Relaxed structures: YTa2Ni2

In YTa2Ni2, every Ta atom was replaced by Zr or Nb. Each began in the structure of YTa2Ni2, and the atoms and the lattice relaxed within its symmetry.

YTa2Ni2 (I4/mmm), relaxed in r2SCAN (our DFT code):
{"group": "I4/mmm", "cell": {"a": 4.1, "c": 10.669}, "sites": [["Ni", "4e", 0, 0, 0.3912], ["Ta", "4d", 0, 0.5, 0.25], ["Y", "2a", 0, 0, 0]]}

YTa2Ni2 (I4/mmm), relaxed in PBEsol (our DFT code):
{"group": "I4/mmm", "cell": {"a": 4.056, "c": 10.659}, "sites": [["Ni", "4e", 0, 0, 0.3922], ["Ta", "4d", 0, 0.5, 0.25], ["Y", "2a", 0, 0, 0]]}

YTa2Ni2 (I4/mmm), relaxed in N12 (VASP):
{"group": "I4/mmm", "cell": {"a": 4.025, "c": 10.828}, "sites": [["Ni", "4e", 0, 0, 0.3933], ["Ta", "4d", 0, 0.5, 0.25], ["Y", "2a", 0, 0, 0]]}

YTa2Ni2 (I4/mmm), relaxed in r2SCAN+rVV10 (our DFT code):
{"group": "I4/mmm", "cell": {"a": 4.085, "c": 10.641}, "sites": [["Ni", "4e", 0, 0, 0.3917], ["Ta", "4d", 0, 0.5, 0.25], ["Y", "2a", 0, 0, 0]]}

YTa2Ni2 (I4/mmm), relaxed in HSE06 (our DFT code):
{"group": "I4/mmm", "cell": {"a": 4.091, "c": 10.733}, "sites": [["Ni", "4e", 0, 0, 0.3912], ["Ta", "4d", 0, 0.5, 0.25], ["Y", "2a", 0, 0, 0]]}

YZr2Ni2 (I4/mmm), relaxed in PBEsol (our DFT code):
{"group": "I4/mmm", "cell": {"a": 4.42, "c": 9.95}, "sites": [["Ni", "4e", 0, 0, 0.3844], ["Y", "2a", 0, 0, 0], ["Zr", "4d", 0, 0.5, 0.25]]}

YZr2Ni2 (I4/mmm), relaxed in N12 (VASP):
{"group": "I4/mmm", "cell": {"a": 4.424, "c": 10.018}, "sites": [["Ni", "4e", 0, 0, 0.3845], ["Y", "2a", 0, 0, 0], ["Zr", "4d", 0, 0.5, 0.25]]}

YZr2Ni2 (I4/mmm), relaxed in r2SCAN+rVV10 (our DFT code):
{"group": "I4/mmm", "cell": {"a": 4.454, "c": 9.975}, "sites": [["Ni", "4e", 0, 0, 0.3851], ["Y", "2a", 0, 0, 0], ["Zr", "4d", 0, 0.5, 0.25]]}

YZr2Ni2 (I4/mmm), relaxed in HSE06 (our DFT code):
{"group": "I4/mmm", "cell": {"a": 4.485, "c": 9.923}, "sites": [["Ni", "4e", 0, 0, 0.3824], ["Y", "2a", 0, 0, 0], ["Zr", "4d", 0, 0.5, 0.25]]}

YNb2Ni2 (I4/mmm), unstable to distortion according to a learned potential, relaxed in PBEsol (our DFT code):
{"group": "I4/mmm", "cell": {"a": 3.939, "c": 11.194}, "sites": [["Nb", "4d", 0, 0.5, 0.25], ["Ni", "4e", 0, 0, 0.3981], ["Y", "2a", 0, 0, 0]]}

YNb2Ni2 (I4/mmm), unstable to distortion according to a learned potential, relaxed in N12 (VASP):
{"group": "I4/mmm", "cell": {"a": 3.907, "c": 11.417}, "sites": [["Nb", "4d", 0, 0.5, 0.25], ["Ni", "4e", 0, 0, 0.399], ["Y", "2a", 0, 0, 0]]}

YNb2Ni2 (I4/mmm), unstable to distortion according to a learned potential, relaxed in r2SCAN+rVV10 (our DFT code):
{"group": "I4/mmm", "cell": {"a": 3.98, "c": 11.15}, "sites": [["Nb", "4d", 0, 0.5, 0.25], ["Ni", "4e", 0, 0, 0.398], ["Y", "2a", 0, 0, 0]]}

YNb2Ni2 (I4/mmm), unstable to distortion according to a learned potential, relaxed in HSE06 (our DFT code):
{"group": "I4/mmm", "cell": {"a": 3.918, "c": 11.519}, "sites": [["Nb", "4d", 0, 0.5, 0.25], ["Ni", "4e", 0, 0, 0.399], ["Y", "2a", 0, 0, 0]]}

YZr2Ni2 (I4/mmm), held on the lattice of YTa2Ni2, relaxed in r2SCAN (our DFT code):
{"group": "I4/mmm", "cell": {"a": 4.1, "c": 10.669}, "sites": [["Ni", "4e", 0, 0, 0.3957], ["Y", "2a", 0, 0, 0], ["Zr", "4d", 0, 0.5, 0.25]]}

YZr2Ni2 (I4/mmm), held on the lattice of YTa2Ni2, relaxed in PBEsol (our DFT code):
{"group": "I4/mmm", "cell": {"a": 4.054, "c": 10.665}, "sites": [["Ni", "4e", 0, 0, 0.3961], ["Y", "2a", 0, 0, 0], ["Zr", "4d", 0, 0.5, 0.25]]}

YZr2Ni2 (I4/mmm), held on the lattice of YTa2Ni2, relaxed in N12 (VASP):
{"group": "I4/mmm", "cell": {"a": 4.025, "c": 10.827}, "sites": [["Ni", "4e", 0, 0, 0.3969], ["Y", "2a", 0, 0, 0], ["Zr", "4d", 0, 0.5, 0.25]]}

YZr2Ni2 (I4/mmm), held on the lattice of YTa2Ni2, relaxed in r2SCAN+rVV10 (our DFT code):
{"group": "I4/mmm", "cell": {"a": 4.085, "c": 10.641}, "sites": [["Ni", "4e", 0, 0, 0.396], ["Y", "2a", 0, 0, 0], ["Zr", "4d", 0, 0.5, 0.25]]}

YZr2Ni2 (I4/mmm), held on the lattice of YTa2Ni2, relaxed in HSE06 (our DFT code):
{"group": "I4/mmm", "cell": {"a": 4.091, "c": 10.731}, "sites": [["Ni", "4e", 0, 0, 0.3943], ["Y", "2a", 0, 0, 0], ["Zr", "4d", 0, 0.5, 0.25]]}
